Relaxed structures: WNiAl3

Hydrostatic pressure was applied to WNiAl3. The atoms and the lattice relaxed at each pressure.

WNiAl3 (I4mm), unstable to distortion according to a learned potential, relaxed in rev-vdW-DF2 (VASP):
{"group": "I4mm", "cell": {"a": 3.131, "c": 14.348}, "sites": [["Al", "2a", 0, 0, 0.2009], ["Al", "2a", 0, 0, 0.8092], ["Al", "2a", 0, 0, 0.9948], ["Ni", "2a", 0, 0, 0.3933], ["W", "2a", 0, 0, 0.6017]]}

WNiAl3 (I4mm), at 2.5 GPa, relaxed in PBE (Quantum ESPRESSO):
{"group": "I4mm", "cell": {"a": 3.117, "c": 14.395}, "sites": [["Al", "2a", 0, 0, 0.2018], ["Al", "2a", 0, 0, 0.8091], ["Al", "2a", 0, 0, 0.994], ["Ni", "2a", 0, 0, 0.3933], ["W", "2a", 0, 0, 0.6017]]}

WNiAl3 (I4mm), at 2.5 GPa, relaxed in rev-vdW-DF2 (VASP):
{"group": "I4mm", "cell": {"a": 3.11, "c": 14.309}, "sites": [["Al", "2a", 0, 0, 0.2015], ["Al", "2a", 0, 0, 0.8093], ["Al", "2a", 0, 0, 0.9942], ["Ni", "2a", 0, 0, 0.3933], ["W", "2a", 0, 0, 0.6017]]}

WNiAl3 (I4mm), at 5 GPa, relaxed in PBE (Quantum ESPRESSO):
{"group": "I4mm", "cell": {"a": 3.096, "c": 14.362}, "sites": [["Al", "2a", 0, 0, 0.2024], ["Al", "2a", 0, 0, 0.8092], ["Al", "2a", 0, 0, 0.9934], ["Ni", "2a", 0, 0, 0.3933], ["W", "2a", 0, 0, 0.6017]]}

WNiAl3 (I4mm), at 5 GPa, relaxed in rev-vdW-DF2 (VASP):
{"group": "I4mm", "cell": {"a": 3.091, "c": 14.271}, "sites": [["Al", "2a", 0, 0, 0.202], ["Al", "2a", 0, 0, 0.8093], ["Al", "2a", 0, 0, 0.9937], ["Ni", "2a", 0, 0, 0.3933], ["W", "2a", 0, 0, 0.6016]]}

WNiAl3 (I4mm), at 7.5 GPa, relaxed in PBE (Quantum ESPRESSO):
{"group": "I4mm", "cell": {"a": 3.078, "c": 14.328}, "sites": [["Al", "2a", 0, 0, 0.2029], ["Al", "2a", 0, 0, 0.8092], ["Al", "2a", 0, 0, 0.9929], ["Ni", "2a", 0, 0, 0.3933], ["W", "2a", 0, 0, 0.6017]]}

WNiAl3 (I4mm), at 7.5 GPa, relaxed in rev-vdW-DF2 (VASP):
{"group": "I4mm", "cell": {"a": 3.072, "c": 14.239}, "sites": [["Al", "2a", 0, 0, 0.2025], ["Al", "2a", 0, 0, 0.8094], ["Al", "2a", 0, 0, 0.9932], ["Ni", "2a", 0, 0, 0.3933], ["W", "2a", 0, 0, 0.6016]]}

WNiAl3 (I4mm), at 10 GPa, relaxed in PBE (Quantum ESPRESSO):
{"group": "I4mm", "cell": {"a": 3.06, "c": 14.295}, "sites": [["Al", "2a", 0, 0, 0.2033], ["Al", "2a", 0, 0, 0.8093], ["Al", "2a", 0, 0, 0.9925], ["Ni", "2a", 0, 0, 0.3933], ["W", "2a", 0, 0, 0.6016]]}

WNiAl3 (I4mm), at 10 GPa, relaxed in rev-vdW-DF2 (VASP):
{"group": "I4mm", "cell": {"a": 3.055, "c": 14.208}, "sites": [["Al", "2a", 0, 0, 0.2029], ["Al", "2a", 0, 0, 0.8094], ["Al", "2a", 0, 0, 0.9927], ["Ni", "2a", 0, 0, 0.3933], ["W", "2a", 0, 0, 0.6016]]}
